Relaxed structures: ScZrSi

One point defect at a time was put into ScZrSi: Sc-on-Si antisite (next to 6 Sc and 3 Zr); Zr-on-Si antisite (next to 6 Sc and 3 Zr); Zr vacancy. The perfect cell has 27 atoms. Its lattice was held, and the atoms relaxed.

ScZrSi (P-62m), relaxed in r2SCAN:
{"group": "P-62m", "cell": {"a": 7.355, "c": 3.772}, "sites": [["Sc", "3f", 0, 0.2609, 0], ["Si", "1b", 0, 0, 0.5], ["Si", "2c", "1/3", "2/3", 0], ["Zr", "3g", 0, 0.5971, 0.5]]}

ScZrSi (started in P-62m), relaxed in PBEsol:
{"group": "P31m", "cell": {"a": 7.293, "c": 3.721}, "sites": [["Sc", "3c", 0, 0.7385, 0.9999], ["Si", "1a", 0, 0, 0.4999], ["Si", "2b", "1/3", "2/3", 0.0001], ["Zr", "3c", 0, 0.4039, 0.5001]]}

A neutral Sc-on-Si antisite (next to 6 Sc and 3 Zr) in ScZrSi (P-62m), 27-atom cell, relaxed in r2SCAN:
{"group": "R3m", "cell": {"a": 12.739, "c": 11.316}, "sites": [["Sc", "3a", 0, 0, 0.1561], ["Sc", "9b", 0.0868, 0.1737, 0.6694], ["Sc", "9b", 0.0872, 0.1744, 0.341], ["Sc", "9b", 0.0925, 0.185, 0.9892], ["Si", "3a", 0, 0, 0.5032], ["Si", "3a", 0, 0, 0.8368], ["Si", "18c", 0.0042, 0.3356, 0.3336], ["Zr", "9b", 0.197, 0.394, 0.1704], ["Zr", "9b", 0.1983, 0.3966, 0.5006], ["Zr", "9b", 0.1986, 0.3972, 0.8302]]}

A neutral Sc-on-Si antisite (next to 6 Sc and 3 Zr) in ScZrSi (P-62m), 27-atom cell, relaxed in PBEsol:
{"group": "R3m", "cell": {"a": 12.632, "c": 11.162}, "sites": [["Sc", "3a", 0, 0, 0.1579], ["Sc", "9b", 0.0872, 0.1743, 0.6692], ["Sc", "9b", 0.0874, 0.1748, 0.3407], ["Sc", "9b", 0.0922, 0.1844, 0.9899], ["Si", "3a", 0, 0, 0.5029], ["Si", "3a", 0, 0, 0.8368], ["Si", "18c", 0.0038, 0.3353, 0.3334], ["Zr", "9b", 0.1971, 0.3942, 0.1696], ["Zr", "9b", 0.1982, 0.3964, 0.5004], ["Zr", "9b", 0.1985, 0.3971, 0.8307]]}

A neutral Zr-on-Si antisite (next to 6 Sc and 3 Zr) in ScZrSi (P-62m), 27-atom cell, relaxed in r2SCAN:
{"group": "R3m", "cell": {"a": 12.739, "c": 11.316}, "sites": [["Sc", "9b", 0.0863, 0.1725, 0.341], ["Sc", "9b", 0.0872, 0.1744, 0.6687], ["Sc", "9b", 0.0907, 0.1813, 0.9903], ["Si", "3a", 0, 0, 0.5036], ["Si", "3a", 0, 0, 0.8353], ["Si", "18c", 0.0035, 0.3352, 0.3334], ["Zr", "3a", 0, 0, 0.1589], ["Zr", "9b", 0.1963, 0.3927, 0.1711], ["Zr", "9b", 0.1981, 0.3962, 0.4983], ["Zr", "9b", 0.1982, 0.3963, 0.8314]]}

A neutral Zr-on-Si antisite (next to 6 Sc and 3 Zr) in ScZrSi (P-62m), 27-atom cell, relaxed in PBEsol:
{"group": "R3m", "cell": {"a": 12.632, "c": 11.162}, "sites": [["Sc", "9b", 0.0867, 0.1733, 0.3405], ["Sc", "9b", 0.0875, 0.1751, 0.6686], ["Sc", "9b", 0.0905, 0.1809, 0.9911], ["Si", "3a", 0, 0, 0.5034], ["Si", "3a", 0, 0, 0.835], ["Si", "18c", 0.0032, 0.3351, 0.3333], ["Zr", "3a", 0, 0, 0.1604], ["Zr", "9b", 0.1966, 0.3932, 0.17], ["Zr", "9b", 0.198, 0.396, 0.4984], ["Zr", "9b", 0.1982, 0.3965, 0.8319]]}

A neutral Zr vacancy in ScZrSi (P-62m), 27-atom cell, relaxed in r2SCAN:
26
Lattice="3.6774 6.3694 3.7719 3.6774 -6.3694 3.7719 7.3548 0 -3.7719" pbc="T T T"
Zr 4.353 0 -2.022
Zr 8.865 -2.609 -1.861
Zr 8.865 2.609 -1.861
Si 7.483 0 -1.83
Sc 9.534 0 -0.089
Sc 10.065 -4.757 0.048
Si 7.329 -4.2 0.014
Sc 6.306 -1.595 0.036
Sc 2.043 0 0.003
Sc 6.306 1.595 0.036
Si 7.329 4.2 0.014
Sc 10.065 4.757 0.048
Si 11.027 -2.244 0.145
Si 11.027 2.244 0.145
Si 7.571 0 1.793
Zr 5.073 -3.822 1.879
Zr 8.843 -2.556 1.88
Zr 8.843 2.556 1.88
Zr 5.073 3.822 1.879
Zr 11.743 0 2.05
Si 7.292 -4.107 3.649
Si 7.292 4.107 3.649
Sc 6.32 -1.556 3.673
Sc 6.32 1.556 3.673
Sc 9.242 0 3.811
Si 7.339 0 5.648

A neutral Zr vacancy in ScZrSi (P-62m), 27-atom cell, relaxed in PBEsol:
26
Lattice="3.6465 6.316 3.7206 3.6465 -6.316 3.7206 7.293 0 -3.7206" pbc="T T T"
Zr 4.312 0 -1.972
Zr 8.794 -2.587 -1.835
Si 7.397 0 -1.794
Zr 8.794 2.587 -1.835
Sc 9.492 0 -0.137
Si 7.265 -4.158 0.017
Sc 2.021 0 0.024
Si 7.265 4.158 0.017
Sc 9.97 -4.717 0.05
Si 10.939 -2.233 0.142
Sc 6.235 -1.582 0.056
Sc 6.235 1.582 0.056
Si 10.939 2.233 0.142
Sc 9.97 4.717 0.05
Si 7.562 0 1.749
Zr 5.032 -3.792 1.86
Zr 8.775 -2.535 1.852
Zr 8.775 2.535 1.852
Zr 5.032 3.792 1.86
Zr 11.631 0 2.004
Si 7.221 -4.065 3.597
Sc 6.262 -1.53 3.602
Sc 6.262 1.53 3.602
Si 7.221 4.065 3.597
Sc 9.182 0 3.772
Si 7.277 0 5.575
